Relaxed structures: TaNbCN

Films of TaNbCN with (11-20) faces were cut to different thicknesses. Each has the bulk's composition, and bare surfaces. The in-plane lattice was held at the bulk's, and all atoms relaxed.

TaNbCN (P3m1), relaxed in r2SCAN (VASP):
{"group": "P3m1", "cell": {"a": 3.024, "c": 5.499}, "sites": [["C", "1a", 0, 0, 0.9988], ["N", "1a", 0, 0, 0.5016], ["Nb", "1b", "1/3", "2/3", 0.2436], ["Ta", "1c", "2/3", "1/3", 0.756]]}

The (11-20) surface of TaNbCN (P3m1), 4.5 Å film, relaxed in r2SCAN (VASP):
12
Lattice="5.4988 0 0 0 5.2378 0 0 0 16.0101" pbc="T T F"
C 5.497 2.617 6.531
Nb 4.122 1.159 6.618
N 2.746 2.62 6.597
Ta 1.388 4.079 6.636
N 2.738 0 8.005
Ta 1.334 1.624 8.005
Nb 4.158 3.622 8.005
C 0.005 5.231 8.005
Nb 4.122 1.159 9.392
N 2.746 2.62 9.414
Ta 1.388 4.079 9.374
C 5.497 2.617 9.479

The (11-20) surface of TaNbCN (P3m1), 4.5 Å film, relaxed in PBEsol (VASP):
12
Lattice="5.4468 0 0 0 5.2127 0 0 0 16.0101" pbc="T T F"
C 5.443 2.605 6.542
Nb 4.079 1.131 6.626
N 2.722 2.606 6.597
Ta 1.377 4.08 6.642
N 2.718 0.002 8.005
Ta 1.329 1.62 8.005
Nb 4.111 3.601 8.005
C 0.004 5.206 8.005
Nb 4.079 1.131 9.385
N 2.722 2.606 9.413
Ta 1.377 4.08 9.368
C 5.443 2.605 9.468

The (11-20) surface of TaNbCN (P3m1), 6.0 Å film, relaxed in r2SCAN (VASP):
16
Lattice="5.4988 0 0 0 5.2378 0 0 0 17.5152" pbc="T T F"
C 5.49 2.63 6.523
Nb 4.153 1.148 6.584
N 2.749 2.623 6.623
Ta 1.386 4.095 6.642
N 2.739 5.231 7.948
C 5.487 5.237 7.918
Ta 1.341 1.663 7.965
Nb 4.15 3.562 7.984
Nb 4.15 0.943 9.531
Ta 1.341 4.282 9.55
N 2.739 2.612 9.567
C 5.487 2.618 9.597
N 2.749 0.004 10.892
Ta 1.386 1.476 10.873
Nb 4.153 3.766 10.931
C 5.49 0.011 10.992

The (11-20) surface of TaNbCN (P3m1), 6.0 Å film, relaxed in PBEsol (VASP):
16
Lattice="5.4468 0 0 0 5.2127 0 0 0 17.5152" pbc="T T F"
C 5.436 2.615 6.528
Nb 4.101 1.118 6.6
N 2.724 2.608 6.613
Ta 1.374 4.097 6.65
C 5.438 5.21 7.944
Ta 1.334 1.659 7.968
Nb 4.107 3.546 7.985
N 2.721 5.211 7.965
Nb 4.107 0.939 9.53
N 2.721 2.605 9.55
Ta 1.334 4.265 9.547
C 5.438 2.604 9.572
N 2.724 0.001 10.902
Ta 1.374 1.491 10.865
Nb 4.101 3.724 10.915
C 5.436 0.009 10.987

The (11-20) surface of TaNbCN (P3m1), 7.5 Å film, relaxed in r2SCAN (VASP):
20
Lattice="5.4988 0 0 0 5.2378 0 0 0 19.0203" pbc="T T F"
C 5.49 2.629 6.52
Nb 4.16 1.144 6.572
N 2.759 2.626 6.626
Ta 1.392 4.09 6.625
C 5.489 0.003 7.903
Ta 1.336 1.677 7.986
Nb 4.157 3.566 8.01
N 2.734 5.231 7.983
Nb 4.143 0.927 9.51
N 2.73 2.601 9.51
C 5.496 2.613 9.51
Ta 1.334 4.303 9.51
Ta 1.336 1.677 11.034
Nb 4.157 3.566 11.01
N 2.734 5.231 11.037
C 5.489 0.003 11.118
Nb 4.16 1.144 12.449
N 2.759 2.626 12.395
Ta 1.392 4.09 12.396
C 5.49 2.629 12.501

The (11-20) surface of TaNbCN (P3m1), 7.5 Å film, relaxed in PBEsol (VASP):
20
Lattice="5.4468 0 0 0 5.2127 0 0 0 19.0203" pbc="T T F"
C 5.436 2.614 6.517
Nb 4.097 1.108 6.585
N 2.732 2.612 6.619
Ta 1.382 4.098 6.626
C 5.442 0.001 7.932
Ta 1.325 1.679 7.984
Nb 4.117 3.541 8.004
N 2.715 5.211 8.008
Nb 4.108 0.91 9.51
N 2.712 2.593 9.51
C 5.444 2.601 9.51
Ta 1.329 4.295 9.51
Ta 1.325 1.679 11.036
Nb 4.117 3.541 11.016
N 2.715 5.211 11.012
C 5.442 0.001 11.088
Nb 4.097 1.108 12.435
N 2.732 2.612 12.401
Ta 1.382 4.098 12.394
C 5.436 2.614 12.503

The (11-20) surface of TaNbCN (P3m1), 9.0 Å film, relaxed in r2SCAN (VASP):
24
Lattice="5.4988 0 0 0 5.2378 0 0 0 20.5253" pbc="T T F"
C 5.494 2.63 6.491
Nb 4.151 1.139 6.575
N 2.756 2.626 6.609
Ta 1.402 4.1 6.618
C 5.495 0.004 7.908
Ta 1.331 1.699 7.969
Nb 4.163 3.543 7.989
N 2.737 5.236 7.97
Nb 4.152 0.887 9.515
N 2.731 2.609 9.547
C 5.497 2.615 9.504
Ta 1.332 4.34 9.509
Ta 1.332 1.721 11.016
Nb 4.152 3.506 11.01
N 2.731 5.228 10.978
C 5.497 5.234 11.021
Nb 4.163 0.924 12.537
N 2.737 2.617 12.556
C 5.495 2.622 12.618
Ta 1.331 4.318 12.556
N 2.756 0.007 13.916
Ta 1.402 1.481 13.908
C 5.494 0.011 14.035
Nb 4.151 3.758 13.95

The (11-20) surface of TaNbCN (P3m1), 9.0 Å film, relaxed in PBEsol (VASP):
24
Lattice="5.4468 0 0 0 5.2127 0 0 0 20.5253" pbc="T T F"
C 5.437 2.616 6.507
Nb 4.098 1.107 6.595
N 2.73 2.612 6.606
Ta 1.384 4.103 6.631
C 5.443 0.002 7.938
N 2.719 0.003 7.993
Ta 1.326 1.693 7.971
Nb 4.115 3.526 7.993
Nb 4.116 0.884 9.517
C 0 2.602 9.505
N 2.712 2.598 9.548
Ta 1.325 4.319 9.509
Ta 1.325 1.712 11.017
Nb 4.116 3.49 11.008
C 0 5.208 11.02
N 2.712 5.204 10.978
Nb 4.115 0.92 12.533
N 2.719 2.609 12.533
C 5.443 2.608 12.587
Ta 1.326 4.299 12.554
N 2.73 0.005 13.92
Ta 1.384 1.496 13.894
Nb 4.098 3.713 13.931
C 5.437 0.009 14.019
